Relaxed structures: NaCdPO4

In NaCdPO4, every Na atom was replaced by Li, K, Rb or Ag. Each began in the structure of NaCdPO4, and the atoms and the lattice relaxed within its symmetry.

NaCdPO4 (I-4), relaxed in WC (GPAW):
{"group": "I-4", "cell": {"a": 5.328, "c": 7.702}, "sites": [["Cd", "2b", 0, 0, 0.5], ["Na", "2a", 0, 0, 0], ["O", "8g", 0.1602, 0.3172, 0.6372], ["P", "2d", 0, 0.5, 0.75]]}

NaCdPO4 (I-4), relaxed in optB88-vdW (SIESTA):
{"group": "I-4", "cell": {"a": 5.368, "c": 7.577}, "sites": [["Cd", "2b", 0, 0, 0.5], ["Na", "2a", 0, 0, 0], ["O", "8g", 0.1688, 0.3208, 0.6363], ["P", "2d", 0, 0.5, 0.75]]}

LiCdPO4 (I-4), relaxed in r2SCAN (our DFT code):
{"group": "I-4", "cell": {"a": 4.979, "c": 7.45}, "sites": [["Cd", "2b", 0, 0, 0.5], ["Li", "2a", 0, 0, 0], ["O", "8g", 0.1608, 0.6998, 0.8666], ["P", "2d", 0, 0.5, 0.75]]}

LiCdPO4 (I-4), relaxed in PBEsol (our DFT code):
{"group": "I-4", "cell": {"a": 4.972, "c": 7.481}, "sites": [["Cd", "2b", 0, 0, 0.5], ["Li", "2a", 0, 0, 0], ["O", "8g", 0.1638, 0.6999, 0.8665], ["P", "2d", 0, 0.5, 0.75]]}

LiCdPO4 (I-4), relaxed in WC (GPAW):
{"group": "I-4", "cell": {"a": 5.006, "c": 7.517}, "sites": [["Cd", "2b", 0, 0, 0.5], ["Li", "2a", 0, 0, 0], ["O", "8g", 0.1664, 0.6971, 0.8664], ["P", "2d", 0, 0.5, 0.75]]}

LiCdPO4 (I-4), relaxed in optB88-vdW (SIESTA):
{"group": "I-4", "cell": {"a": 5.03, "c": 7.489}, "sites": [["Cd", "2b", 0, 0, 0.5], ["Li", "2a", 0, 0, 0], ["O", "8g", 0.1622, 0.7049, 0.8664], ["P", "2d", 0, 0.5, 0.75]]}

KCdPO4 (I-4), relaxed in PBEsol (our DFT code):
{"group": "I-4", "cell": {"a": 5.622, "c": 7.876}, "sites": [["Cd", "2b", 0, 0, 0.5], ["K", "2a", 0, 0, 0], ["O", "8g", 0.1216, 0.3055, 0.6406], ["P", "2d", 0, 0.5, 0.75]]}

KCdPO4 (I-4), relaxed in WC (GPAW):
{"group": "I-4", "cell": {"a": 5.629, "c": 7.899}, "sites": [["Cd", "2b", 0, 0, 0.5], ["K", "2a", 0, 0, 0], ["O", "8g", 0.122, 0.3048, 0.6404], ["P", "2d", 0, 0.5, 0.75]]}

KCdPO4 (I-4), relaxed in optB88-vdW (SIESTA):
{"group": "I-4", "cell": {"a": 5.697, "c": 7.756}, "sites": [["Cd", "2b", 0, 0, 0.5], ["K", "2a", 0, 0, 0], ["O", "8g", 0.1292, 0.3077, 0.6391], ["P", "2d", 0, 0.5, 0.75]]}

RbCdPO4 (I-4), relaxed in PBEsol (our DFT code):
{"group": "I-4", "cell": {"a": 5.738, "c": 7.989}, "sites": [["Cd", "2b", 0, 0, 0.5], ["O", "8g", 0.1038, 0.3011, 0.6419], ["P", "2d", 0, 0.5, 0.75], ["Rb", "2a", 0, 0, 0]]}

RbCdPO4 (I-4), relaxed in WC (GPAW):
{"group": "I-4", "cell": {"a": 5.748, "c": 8.011}, "sites": [["Cd", "2b", 0, 0, 0.5], ["O", "8g", 0.1039, 0.3004, 0.6417], ["P", "2d", 0, 0.5, 0.75], ["Rb", "2a", 0, 0, 0]]}

RbCdPO4 (I-4), relaxed in optB88-vdW (SIESTA):
{"group": "I-4", "cell": {"a": 5.815, "c": 7.905}, "sites": [["Cd", "2b", 0, 0, 0.5], ["O", "8g", 0.1113, 0.3029, 0.6406], ["P", "2d", 0, 0.5, 0.75], ["Rb", "2a", 0, 0, 0]]}

AgCdPO4 (I-4), relaxed in WC (GPAW):
{"group": "I-4", "cell": {"a": 5.417, "c": 7.473}, "sites": [["Ag", "2a", 0, 0, 0], ["Cd", "2b", 0, 0, 0.5], ["O", "8g", 0.1565, 0.3181, 0.6343], ["P", "2d", 0, 0.5, 0.75]]}

AgCdPO4 (I-4), relaxed in optB88-vdW (SIESTA):
{"group": "I-4", "cell": {"a": 5.598, "c": 7.123}, "sites": [["Ag", "2a", 0, 0, 0], ["Cd", "2b", 0, 0, 0.5], ["O", "8g", 0.1556, 0.3212, 0.6296], ["P", "2d", 0, 0.5, 0.75]]}

AgCdPO4 (I-4), held on the lattice of NaCdPO4, relaxed in r2SCAN (our DFT code):
{"group": "I-4", "cell": {"a": 5.319, "c": 7.622}, "sites": [["Ag", "2a", 0, 0, 0], ["Cd", "2b", 0, 0, 0.5], ["O", "8g", 0.1571, 0.3166, 0.6383], ["P", "2d", 0, 0.5, 0.75]]}

AgCdPO4 (I-4), held on the lattice of NaCdPO4, relaxed in PBEsol (our DFT code):
{"group": "I-4", "cell": {"a": 5.31, "c": 7.673}, "sites": [["Ag", "2a", 0, 0, 0], ["Cd", "2b", 0, 0, 0.5], ["O", "8g", 0.1594, 0.316, 0.638], ["P", "2d", 0, 0.5, 0.75]]}

AgCdPO4 (I-4), held on the lattice of NaCdPO4, relaxed in WC (GPAW):
{"group": "I-4", "cell": {"a": 5.328, "c": 7.702}, "sites": [["Ag", "2a", 0, 0, 0], ["Cd", "2b", 0, 0, 0.5], ["O", "8g", 0.1591, 0.3154, 0.6377], ["P", "2d", 0, 0.5, 0.75]]}

AgCdPO4 (I-4), held on the lattice of NaCdPO4, relaxed in optB88-vdW (SIESTA):
{"group": "I-4", "cell": {"a": 5.368, "c": 7.577}, "sites": [["Ag", "2a", 0, 0, 0], ["Cd", "2b", 0, 0, 0.5], ["O", "8g", 0.1635, 0.3143, 0.6386], ["P", "2d", 0, 0.5, 0.75]]}
